Relaxed structures: Ba2BiSbO6

Films of Ba2BiSbO6 with (010) faces were cut to different thicknesses. Each has the bulk's composition, and bare surfaces. The in-plane lattice was held at the bulk's, and all atoms relaxed.

Ba2BiSbO6 (C2/m), relaxed in HSE06:
{"group": "C2/m", "cell": {"a": 10.438, "b": 6.03, "c": 6.078, "beta": 125.28}, "sites": [["Ba", "4i", 0.2487, 0, 0.7451], ["Bi", "2a", 0, 0, 0], ["O", "4i", 0.2305, 0.5, 0.7877], ["O", "8j", 0.0307, 0.2668, 0.3013], ["Sb", "2d", 0, 0.5, 0.5]]}

The (010) surface of Ba2BiSbO6 (C2/m), 6.0 Å film, relaxed in HSE06:
20
Lattice="8.5285 0.0149 0 -0.0427 6.0835 0 0 0 18.8328" pbc="T T F"
O 0.016 1.492 7.034
O 8.47 4.606 7.034
Bi 4.243 3.049 7.826
Ba 6.627 0.029 7.902
Ba 1.858 6.069 7.902
Sb -0.021 3.042 8.114
O 6.487 2.991 8.3
O 1.999 3.107 8.3
O 4.215 1.37 9.026
O 4.271 4.729 9.026
O 0.028 1.679 9.807
O 8.458 4.419 9.807
O 6.284 0.073 10.533
O 2.202 6.025 10.533
Sb 4.264 0.007 10.719
Ba 6.144 3.035 10.931
Ba 2.342 3.063 10.931
Bi 0 0 11.007
O 4.227 1.557 11.799
O 4.259 4.541 11.799

The (010) surface of Ba2BiSbO6 (C2/m), 6.0 Å film, relaxed in PBEsol:
20
Lattice="8.5009 0 0 -0.0532 6.0831 0 0 0 18.8328" pbc="T T F"
O 0.058 1.469 7.01
O 8.389 4.614 7.01
Bi 4.224 3.042 7.801
Ba 6.611 0.041 7.948
Ba 1.837 6.042 7.948
Sb -0.027 3.042 8.077
O 6.449 2.872 8.278
O 1.999 3.211 8.278
O 4.128 1.366 9.042
O 4.32 4.718 9.042
O 0.096 1.676 9.791
O 8.351 4.407 9.791
O 6.276 0.17 10.555
O 2.172 5.913 10.555
Sb 4.25 0 10.756
Ba 6.114 3.001 10.885
Ba 2.333 3.082 10.885
Bi 0 0 11.032
O 4.165 1.572 11.823
O 4.282 4.511 11.823

The (010) surface of Ba2BiSbO6 (C2/m), 6.0 Å film, relaxed in r2SCAN:
20
Lattice="8.5396 0.0146 0 -0.043 6.0935 0 0 0 18.8328" pbc="T T F"
O 0.012 1.49 7.007
O 8.484 4.618 7.007
Bi 4.248 3.054 7.815
Ba 6.633 0.024 7.908
Ba 1.864 6.085 7.908
Sb -0.022 3.047 8.087
O 6.495 3.002 8.285
O 2.002 3.106 8.285
O 4.223 1.381 9.048
O 4.273 4.727 9.048
O 0.025 1.673 9.785
O 8.472 4.435 9.785
O 6.293 0.067 10.548
O 2.203 6.041 10.548
Sb 4.27 0.007 10.746
Ba 6.155 3.045 10.925
Ba 2.342 3.063 10.925
Bi 0 0 11.017
O 4.236 1.564 11.826
O 4.26 4.544 11.826

The (010) surface of Ba2BiSbO6 (C2/m), 9.0 Å film, relaxed in HSE06:
30
Lattice="8.5285 0.0149 0 -0.0427 6.0835 0 0 0 21.8395" pbc="T T F"
O 8.451 1.521 6.739
O 0.034 4.577 6.739
Ba 1.78 0.04 7.757
Ba 6.705 6.058 7.757
Sb -0.021 3.042 7.878
O 2.022 2.874 8.116
Bi 4.243 3.049 8.081
O 6.463 3.225 8.116
O 8.405 1.666 9.392
O 0.08 4.432 9.392
O 4.407 1.458 9.461
O 4.078 4.64 9.461
Bi 0 0 10.92
Sb 4.264 0.007 10.92
O 2.345 0.181 10.92
Ba 1.948 3.05 10.92
Ba 6.538 3.049 10.92
O 6.14 5.917 10.92
O 4.407 1.458 12.379
O 8.405 1.666 12.447
O 0.08 4.432 12.447
O 4.078 4.64 12.379
O 2.022 2.874 13.724
O 6.463 3.225 13.724
Bi 4.243 3.049 13.758
Sb -0.021 3.042 13.961
Ba 1.78 0.04 14.083
Ba 6.705 6.058 14.083
O 8.451 1.521 15.1
O 0.034 4.577 15.1

The (010) surface of Ba2BiSbO6 (C2/m), 9.0 Å film, relaxed in PBEsol:
30
Lattice="8.5009 0 0 -0.0532 6.0831 0 0 0 21.8395" pbc="T T F"
O 8.392 1.482 6.734
O 0.056 4.601 6.734
Ba 1.782 0.039 7.811
Ba 6.665 6.044 7.811
Sb -0.027 3.042 7.859
O 2.017 2.788 8.121
Bi 4.224 3.042 8.068
O 6.43 3.295 8.121
O 4.505 1.434 9.45
O 8.322 1.648 9.399
O 0.126 4.435 9.399
O 3.943 4.649 9.45
Bi 0 0 10.92
Sb 4.25 0 10.92
O 2.321 0.289 10.92
Ba 6.513 3.025 10.92
Ba 1.935 3.058 10.92
O 6.127 5.794 10.92
O 4.505 1.434 12.39
O 8.322 1.648 12.441
O 0.126 4.435 12.441
O 3.943 4.649 12.39
O 2.017 2.788 13.719
O 6.43 3.295 13.719
Bi 4.224 3.042 13.772
Ba 1.782 0.039 14.028
Sb -0.027 3.042 13.981
Ba 6.665 6.044 14.028
O 8.392 1.482 15.105
O 0.056 4.601 15.105

The (010) surface of Ba2BiSbO6 (C2/m), 9.0 Å film, relaxed in r2SCAN:
30
Lattice="8.5396 0.0146 0 -0.043 6.0935 0 0 0 21.8395" pbc="T T F"
O 8.467 1.517 6.729
O 0.03 4.591 6.729
Ba 1.797 0.032 7.771
Ba 6.7 6.076 7.771
Sb -0.022 3.047 7.866
O 2.027 2.891 8.111
Bi 4.248 3.054 8.056
O 6.47 3.217 8.111
O 8.424 1.669 9.39
O 0.072 4.439 9.39
O 4.411 1.459 9.456
O 4.085 4.649 9.456
Bi 0 0 10.92
Sb 4.27 0.007 10.92
O 2.342 0.175 10.92
Ba 1.962 3.055 10.92
Ba 6.535 3.053 10.92
O 6.155 5.933 10.92
O 4.411 1.459 12.384
O 8.424 1.669 12.45
O 0.072 4.439 12.45
O 4.085 4.649 12.384
O 2.027 2.891 13.729
O 6.47 3.217 13.729
Bi 4.248 3.054 13.784
Sb -0.022 3.047 13.974
Ba 1.797 0.032 14.069
Ba 6.7 6.076 14.069
O 8.467 1.517 15.11
O 0.03 4.591 15.11

The (010) surface of Ba2BiSbO6 (C2/m), 12.0 Å film, relaxed in HSE06:
40
Lattice="8.5285 0.0149 0 -0.0427 6.0835 0 0 0 24.8461" pbc="T T F"
O 8.438 1.522 6.864
O 0.048 4.577 6.864
Ba 1.826 0.049 7.852
Bi 4.243 3.049 7.913
Ba 6.66 6.049 7.852
Sb -0.021 3.042 7.98
O 2.018 2.861 8.214
O 6.468 3.237 8.214
O 4.425 1.413 9.199
O 4.061 4.686 9.199
O 8.392 1.678 9.557
O 0.094 4.421 9.557
Sb 4.264 0.007 10.728
O 2.302 0.229 10.653
O 6.183 5.87 10.653
Ba 2.06 3.044 10.892
Ba 6.425 3.054 10.892
Bi 0 0 10.979
O 4.421 1.43 12.062
O 4.065 4.668 12.062
O 8.351 1.634 12.784
O 0.135 4.464 12.784
Bi 4.243 3.049 13.867
Ba 2.182 0.005 13.954
Ba 6.303 6.093 13.954
Sb -0.021 3.042 14.119
O 1.94 2.82 14.193
O 6.545 3.278 14.193
O 4.379 1.386 15.29
O 4.106 4.712 15.29
O 8.347 1.652 15.647
O 0.139 4.447 15.647
O 2.225 0.188 16.632
O 6.261 5.911 16.632
Bi 0 0 16.933
Sb 4.264 0.007 16.866
Ba 2.417 3 16.994
Ba 6.069 3.099 16.994
O 4.333 1.543 17.982
O 4.152 4.556 17.982

The (010) surface of Ba2BiSbO6 (C2/m), 12.0 Å film, relaxed in PBEsol:
40
Lattice="8.5009 0 0 -0.0532 6.0831 0 0 0 24.8461" pbc="T T F"
O 8.384 1.486 6.855
O 0.063 4.597 6.855
Ba 1.813 0.051 7.908
Bi 4.224 3.042 7.914
Ba 6.634 6.032 7.908
Sb -0.027 3.042 7.963
O 2.018 2.793 8.223
O 6.43 3.29 8.223
O 4.495 1.4 9.222
O 3.953 4.683 9.222
O 8.32 1.658 9.557
O 0.128 4.425 9.557
Sb 4.25 0 10.747
O 2.285 0.315 10.682
O 6.162 5.769 10.682
Ba 6.415 3.031 10.889
Ba 2.032 3.052 10.889
Bi 0 0 11.016
O 4.476 1.421 12.102
O 3.971 4.662 12.102
O 8.248 1.621 12.745
O 0.199 4.462 12.745
Bi 4.224 3.042 13.83
Ba 6.309 0.011 13.957
Ba 2.138 6.073 13.957
Sb -0.027 3.042 14.1
O 1.938 2.727 14.165
O 6.509 3.356 14.165
O 4.405 1.384 15.29
O 4.042 4.7 15.29
O 8.23 1.641 15.624
O 0.218 4.442 15.624
O 2.206 0.249 16.623
O 6.241 5.834 16.623
Bi 0 0 16.932
Sb 4.25 0 16.883
Ba 2.411 2.99 16.938
Ba 6.037 3.093 16.938
O 4.34 1.556 17.991
O 4.107 4.528 17.991

The (010) surface of Ba2BiSbO6 (C2/m), 12.0 Å film, relaxed in r2SCAN:
40
Lattice="8.5396 0.0146 0 -0.043 6.0935 0 0 0 24.8461" pbc="T T F"
O 8.452 1.52 6.843
O 0.045 4.588 6.843
Ba 1.836 0.043 7.85
Ba 6.661 6.065 7.85
Bi 4.248 3.054 7.899
Sb -0.022 3.047 7.962
O 2.024 2.868 8.204
O 6.473 3.24 8.204
O 4.434 1.418 9.209
O 4.063 4.69 9.209
O 8.405 1.679 9.542
O 0.092 4.429 9.542
Sb 4.27 0.007 10.733
O 2.303 0.228 10.663
O 6.193 5.88 10.663
Ba 2.062 3.049 10.898
Ba 6.434 3.059 10.898
Bi 0 0 10.979
O 4.424 1.431 12.078
O 4.073 4.677 12.078
O 8.364 1.638 12.768
O 0.132 4.47 12.768
Ba 2.186 0.005 13.948
Bi 4.248 3.054 13.867
Ba 6.311 6.103 13.948
Sb -0.022 3.047 14.113
O 1.945 2.826 14.183
O 6.552 3.282 14.183
O 4.383 1.389 15.304
O 4.113 4.719 15.304
O 8.354 1.651 15.638
O 0.143 4.457 15.638
O 2.225 0.186 16.642
O 6.272 5.922 16.642
Bi 0 0 16.947
Sb 4.27 0.007 16.884
Ba 2.412 3.011 16.997
Ba 6.084 3.098 16.997
O 4.336 1.548 18.003
O 4.16 4.56 18.003
